Relaxed structures: CoCuAl

A uniaxial stress strained CoCuAl along [100]. Positive strain is tensile. The atoms and the rest of the lattice relaxed, so that the only stress is the imposed one.

CoCuAl (I4mm), -1.5% uniaxial strain along [100], relaxed in r2SCAN (VASP):
{"group": "Imm2", "cell": {"a": 2.797, "b": 2.849, "c": 8.678}, "sites": [["Al", "2a", 0, 0, 0.6592], ["Co", "2a", 0, 0, 0.0053], ["Cu", "2a", 0, 0, 0.3354]]}

CoCuAl (I4mm), -1.5% uniaxial strain along [100], relaxed in PBEsol (GPAW):
{"group": "Imm2", "cell": {"a": 2.798, "b": 2.849, "c": 8.705}, "sites": [["Al", "2a", 0, 0, 0.6594], ["Co", "2a", 0, 0, 0.0049], ["Cu", "2a", 0, 0, 0.3357]]}

CoCuAl (I4mm), -0.75% uniaxial strain along [100], relaxed in r2SCAN (VASP):
{"group": "Imm2", "cell": {"a": 2.818, "b": 2.844, "c": 8.641}, "sites": [["Al", "2a", 0, 0, 0.6593], ["Co", "2a", 0, 0, 0.0053], ["Cu", "2a", 0, 0, 0.3354]]}

CoCuAl (I4mm), -0.75% uniaxial strain along [100], relaxed in PBEsol (GPAW):
{"group": "Imm2", "cell": {"a": 2.819, "b": 2.844, "c": 8.667}, "sites": [["Al", "2a", 0, 0, 0.6595], ["Co", "2a", 0, 0, 0.0049], ["Cu", "2a", 0, 0, 0.3356]]}

CoCuAl (I4mm), +0.75% uniaxial strain along [100], relaxed in r2SCAN (VASP):
{"group": "Imm2", "cell": {"a": 2.836, "b": 2.86, "c": 8.568}, "sites": [["Al", "2a", 0, 0, 0.3405], ["Co", "2a", 0, 0, 0.9947], ["Cu", "2a", 0, 0, 0.6647]]}

CoCuAl (I4mm), +0.75% uniaxial strain along [100], relaxed in PBEsol (GPAW):
{"group": "Imm2", "cell": {"a": 2.834, "b": 2.862, "c": 8.594}, "sites": [["Al", "2a", 0, 0, 0.3403], ["Co", "2a", 0, 0, 0.9952], ["Cu", "2a", 0, 0, 0.6645]]}

CoCuAl (I4mm), +1.5% uniaxial strain along [100], relaxed in r2SCAN (VASP):
{"group": "Imm2", "cell": {"a": 2.831, "b": 2.882, "c": 8.531}, "sites": [["Al", "2a", 0, 0, 0.3405], ["Co", "2a", 0, 0, 0.9947], ["Cu", "2a", 0, 0, 0.6648]]}

CoCuAl (I4mm), +1.5% uniaxial strain along [100], relaxed in PBEsol (GPAW):
{"group": "Imm2", "cell": {"a": 2.83, "b": 2.883, "c": 8.558}, "sites": [["Al", "2a", 0, 0, 0.3403], ["Co", "2a", 0, 0, 0.9952], ["Cu", "2a", 0, 0, 0.6646]]}

CoCuAl (I4mm), +1.5% uniaxial strain along [100], other dimensions held, relaxed in r2SCAN (VASP):
{"group": "Imm2", "cell": {"a": 2.839, "b": 2.882, "c": 8.607}, "sites": [["Al", "2a", 0, 0, 0.3408], ["Co", "2a", 0, 0, 0.9946], ["Cu", "2a", 0, 0, 0.6646]]}

CoCuAl (I4mm), +1.5% uniaxial strain along [100], other dimensions held, relaxed in PBEsol (GPAW):
{"group": "Imm2", "cell": {"a": 2.84, "b": 2.883, "c": 8.628}, "sites": [["Al", "2a", 0, 0, 0.3406], ["Co", "2a", 0, 0, 0.995], ["Cu", "2a", 0, 0, 0.6643]]}
